AgCuAlGaTe4 (I-4)

AgCuAlGaTe4 was modelled from AgCuAl2Te4 (I-42m) by replacing 50% of the Al by Ga in an ordered pattern.

We optimised the atoms and lattice with plane-wave r2SCAN in our DFT code, keeping the symmetry. For comparison we relaxed it with the hybrid HSE06 (our DFT code), PBEsol (our DFT code) and the machine-learned potential PET-OMat-S+D3(BJ).

Computing times, on virtual CPUs of a shared AMD EPYC server
Method | k-points | One run
r2SCAN (our DFT code) | 6×6×6 | 1.9 min on 1 CPU
r2SCAN (GPAW) | 6×6×6 | not given
PBEsol (our DFT code) | 6×6×6 | 91 s on 1 CPU
SCAN (VASP) | 6×6×6 | not given
PBE0 (our DFT code) | 3×3×3 | 87 s on 1 CPU
HSE06 (our DFT code) | 3×3×3 | 92 s on 1 CPU
PET-OMat-S+D3(BJ) | n/a | under 1 s on 1 CPU
One run is the wall time to compute the 8-atom cell from scratch, at fixed geometry with those k-points, plus any analysis of its bands, orbitals and charges, which differs between methods. Semilocal runs correct the energies, forces and stresses of PBE0 (our DFT code) and HSE06 (our DFT code) for a coarse k-mesh, and a single run's time leaves them out.

Spin-orbit coupling is left out of the properties listed below, though the crystal holds Te. The HSE06 k-mesh is coarse, which can put its gap about 0.1 eV off.

The crystal is tetragonal, I-4 (No. 82), with a = 6.101 Å, c = 12.452 Å. Its sites are Ga 2d (1/2, 0, 1/4); Al 2c (0, 1/2, 1/4); Cu 2b (0, 0, 1/2); Ag 2a (0, 0, 0); Te 8g (0.262, 0.264, 0.1248). Al has 4 Te at 2.66 Å; Ga has 4 Te at 2.67 Å; Cu has 4 Te at 2.57 Å.

Property | Method and value
Band gap (eV) | r2SCAN gives 0.45, HSE06 gives 0.96, PBEsol gives 0.11
Formation energy (eV/atom) | r2SCAN gives −0.364, HSE06 gives −0.435, PBEsol gives −0.242, PET-OMat-S+D3(BJ) gives −0.216
Volume per atom (Å³) | r2SCAN gives 28.97, HSE06 gives 29.16, PBEsol gives 28.29, PET-OMat-S+D3(BJ) gives 28.49
Bulk modulus (GPa) | PBEsol gives 53, PET-OMat-S+D3(BJ) gives 52
Harmonic-mean electron mass (m_e) | HSE06 gives 0.118
Harmonic-mean hole mass (m_e) | r2SCAN gives 0.19, HSE06 gives 0.24

In r2SCAN the gap is direct. PBE0 typically makes a semiconductor's gap 0.5 eV too wide. The hybrid PBE0 in our DFT code disagrees on the band gap, giving 1.60 eV. GAM in the program VASP disagrees on the volume per atom, giving 31.70 Å³.

At 0 K, r2SCAN finds no imaginary vibration at the zone centre.